Relaxed structures: In6As5N

In In6As5N, every As atom was replaced by P or Sb. Each began in the structure of In6As5N, and the atoms and the lattice relaxed within its symmetry.

In6P5N (P31m), relaxed in PBEsol (VASP):
{"group": "P31m", "cell": {"a": 6.997, "c": 6.624}, "sites": [["In", "1a", 0, 0, 0.4477], ["In", "2b", "1/3", "2/3", 0.506], ["In", "3c", 0, 0.2967, 0.0087], ["N", "1a", 0, 0, 0.1185], ["P", "2b", "1/3", "2/3", 0.1223], ["P", "3c", 0, 0.3194, 0.6238]]}

In6Sb5N (P31m), relaxed in PBEsol (VASP):
{"group": "P31m", "cell": {"a": 7.629, "c": 7.231}, "sites": [["In", "1a", 0, 0, 0.4164], ["In", "2b", "1/3", "2/3", 0.5113], ["In", "3c", 0, 0.2741, 0.0161], ["N", "1a", 0, 0, 0.1152], ["Sb", "2b", "1/3", "2/3", 0.1218], ["Sb", "3c", 0, 0.3087, 0.6246]]}

In6P5N (P31m), held on the lattice of In6As5N, relaxed in r2SCAN (VASP):
{"group": "P31m", "cell": {"a": 7.23, "c": 6.848}, "sites": [["In", "1a", 0, 0, 0.4496], ["In", "2b", "1/3", "2/3", 0.5055], ["In", "3c", 0, 0.2958, 0.0085], ["N", "1a", 0, 0, 0.1196], ["P", "2b", "1/3", "2/3", 0.1236], ["P", "3c", 0, 0.3204, 0.6224]]}

In6P5N (P31m), held on the lattice of In6As5N, relaxed in PBEsol (VASP):
{"group": "P31m", "cell": {"a": 7.205, "c": 6.822}, "sites": [["In", "1a", 0, 0, 0.449], ["In", "2b", "1/3", "2/3", 0.5056], ["In", "3c", 0, 0.2957, 0.0087], ["N", "1a", 0, 0, 0.1194], ["P", "2b", "1/3", "2/3", 0.1234], ["P", "3c", 0, 0.3202, 0.6225]]}
